Crystal record: Y2ZrN2 (R-3m)

Y2ZrN2 was modelled from Sc2ZrN2 (R-3m) by replacing Sc by Y.

Method
r2SCAN+D3(BJ): meta-GGA DFT (our DFT code), gave the structure
HSE06+D3(BJ): hybrid DFT (our DFT code), relaxed for itself
rVV10: plane-wave DFT (our DFT code), relaxed for itself
RPA@r2SCAN: random-phase approximation (VASP), at the r2SCAN+D3(BJ) geometry

Computing times, on virtual CPUs of a shared AMD EPYC server
Method | k-points | One run
r2SCAN+D3(BJ) (our DFT code) | 13×13×13 | 72 s on 1 CPU
rVV10 (our DFT code) | 13×13×13 | 48 s on 1 CPU
r2SCAN+rVV10 (VASP) | 13×13×13 | not given
HSE06+D3(BJ) (our DFT code) | 12×12×12 | 38 s on 12 CPUs
RPA@r2SCAN (VASP) | n/a | not given
One run is the wall time to compute the 5-atom cell from scratch, at fixed geometry with those k-points, plus any analysis of its bands, orbitals and charges, which differs between methods. The RPA's time for a cell covers about twenty starts of its program, on the primitive cell and several k-meshes, which count as one run.

The RPA's numerical error is about 5 meV per atom in a crystal with a clear gap and 15 in one without, or at times three times that, so it doesn't resolve smaller differences. HSE06+D3(BJ) (our DFT code): In tests on layered crystals, this functional made a layer's own lattice about 1% too small, and put the layers about 3% too close. HSE06+D3(BJ) tends to make a metal's bands too wide and its moments too large, so a GGA is often nearer to measurement. The density of states is a broadened average over interpolated bands, and can be 20% or more from the value at the Fermi level itself.

Structure
{"space_group": "R-3m (No. 166, hexagonal axes)", "abc_angstrom": [3.383, 3.383, 25.396], "angles": [90, 90, 120], "sites": [["N", "6c", 0, 0, 0.3834], ["Y", "6c", 0, 0, 0.2302], ["Zr", "3a", 0, 0, 0]]}

Properties
Property | r2SCAN+D3(BJ) | HSE06+D3(BJ) | rVV10 | RPA@r2SCAN
Formation energy (eV/atom) | −1.575 | −1.569 | −1.410 | −1.438
Volume per atom (Å³) | 16.78 | 16.15 | 17.26 | n/a
Bulk modulus (GPa) | n/a | n/a | 115 | n/a
Density of states at E_F (states/eV per atom) | 0.43 | 0.28 | 0.50 | n/a
Shear modulus (GPa) | n/a | n/a | 37 | n/a
Highest phonon at Γ (cm⁻¹) | 471 | n/a | 442 | n/a

It has no band gap in r2SCAN+D3(BJ). It has none in HSE06+D3(BJ) either.

Stability
At 0 K, r2SCAN+D3(BJ) finds no imaginary vibration at the zone centre.